Monoclinic Ba3Hf3As5P from first principles

This crystal was built from BaHfAs2 (R-3m) by replacing 16.7% of the As by P in an ordered pattern.

r2SCAN: meta-GGA DFT (our DFT code), gave the structure
HSE06: hybrid DFT (our DFT code), relaxed for itself
PBEsol: plane-wave DFT (our DFT code), relaxed for itself

Computing times, on virtual CPUs of a shared AMD EPYC server
Method | k-points | One run
r2SCAN (our DFT code) | 5×5×4 | 4.2 min on 1 CPU
PBEsol (our DFT code) | 5×5×4 | 2.8 min on 1 CPU
MS0 (VASP) | 5×5×4 | not given
r2SCAN+rVV10 (our DFT code) | 5×5×4 | 1.7 min on 2 CPUs
HISS (our DFT code) | 5×5×4 | 3.1 min on 12 CPUs
HSE06 (our DFT code) | 5×5×4 | 3.9 min on 8 CPUs
One run is the wall time to compute the 12-atom cell from scratch, at fixed geometry with those k-points, plus any analysis of its bands, orbitals and charges, which differs between methods.

The formation energy's elemental references include orthorhombic P. HSE06 tends to make a metal's bands too wide and its moments too large, so a GGA is often nearer to measurement. The density of states is a broadened average over interpolated bands, and can be 20% or more from the value at the Fermi level itself. The k-mesh alone can make changes of about 3% in the density of states, so its trend here is hardly resolved.

The crystal is monoclinic (Cm). Its primitive cell in fractional coordinates:
a, b, c = 7.034, 7.035, 7.719 Å; α, β, γ = 81.26°, 107.7°, 120°
P 0.2306 0 0.6912
As 0.5662 0.6669 0.6985
As 0.8993 0.3331 0.6985
As 0.4361 0.3359 0.303
As 0.7666 0 0.3029
As 0.1002 0.6641 0.303
Ba 0.0032 0 0.9986
Ba 0.3327 0.6701 0.9985
Ba 0.6626 0.3299 0.9985
Hf 0.8408 0.6734 0.5025
Hf 0.1675 0.3266 0.5025
Hf 0.4941 0 0.5024

At 0 K, PBEsol finds no imaginary vibration at the zone centre.

Formation energy (eV/atom): r2SCAN gives −1.287, HSE06 gives −1.241, PBEsol gives −1.091
Volume per atom (Å³): r2SCAN gives 26.26, HSE06 gives 26.21, PBEsol gives 25.21
Bulk modulus (GPa): r2SCAN gives 70, PBEsol gives 71
Density of states within 0.4 eV of E_F (states/eV per atom): r2SCAN gives 0.15, HSE06 gives 0.10, PBEsol gives 0.22

It has no band gap in r2SCAN, and the states at the Fermi level are mainly As p and Hf d. It has none in HISS or HSE06 either.